Relaxed structures: LiYAlSi2

Films of LiYAlSi2 with (100) faces were cut to different thicknesses. Each has the bulk's composition, and bare surfaces. Indices refer to the conventional cell of the ordered crystal (Imm2). The in-plane lattice was held at the bulk's, and all atoms relaxed.

The (100) surface of LiYAlSi2 (Imm2), 4.0 Å film, relaxed in PBE (VASP):
10
Lattice="8.5595 0 0 0 5.5545 0 0 0 15.0142" pbc="T T F"
Al 3.578 2.777 6.002
Y 2.317 0 6.252
Li 6.58 0 6.501
Si 0.183 1.598 7.264
Si 0.183 3.956 7.264
Si 4.462 1.179 7.75
Si 4.462 4.376 7.75
Li 2.3 2.777 8.513
Y 6.596 2.777 8.762
Al 7.858 0 9.012

The (100) surface of LiYAlSi2 (Imm2), 6.0 Å film, relaxed in PBE (VASP):
15
Lattice="8.5595 0 0 0 5.5545 0 0 0 17.0284" pbc="T T F"
Y 2.466 0 6.402
Si 0.081 1.589 6.531
Al 4.024 2.777 6.481
Si 0.081 3.965 6.531
Li 6.258 0 6.746
Al 8.523 0 8.514
Si 4.2 1.216 8.514
Li 1.757 2.777 8.514
Y 6.856 2.777 8.514
Si 4.2 4.339 8.514
Li 6.258 0 10.282
Si 0.081 1.589 10.497
Al 4.024 2.777 10.548
Si 0.081 3.965 10.497
Y 2.466 0 10.627

The (100) surface of LiYAlSi2 (Imm2), 8.1 Å film, relaxed in PBE (VASP):
20
Lattice="8.5595 0 0 0 5.5545 0 0 0 19.0426" pbc="T T F"
Al 3.841 2.777 6.298
Y 2.446 0 6.358
Si 0.128 1.609 6.679
Si 0.128 3.946 6.679
Li 6.312 0 6.81
Si 4.284 1.251 8.288
Si 4.284 4.303 8.288
Al 8.426 0 8.606
Li 1.813 2.777 8.569
Y 6.856 2.777 8.622
Y 2.576 0 10.42
Al 4.147 2.777 10.436
Li 6.093 0 10.473
Si 0.004 1.526 10.754
Si 0.004 4.029 10.754
Li 2.032 2.777 12.233
Si 4.408 1.169 12.363
Si 4.408 4.386 12.363
Al 8.121 0 12.744
Y 6.726 2.777 12.684
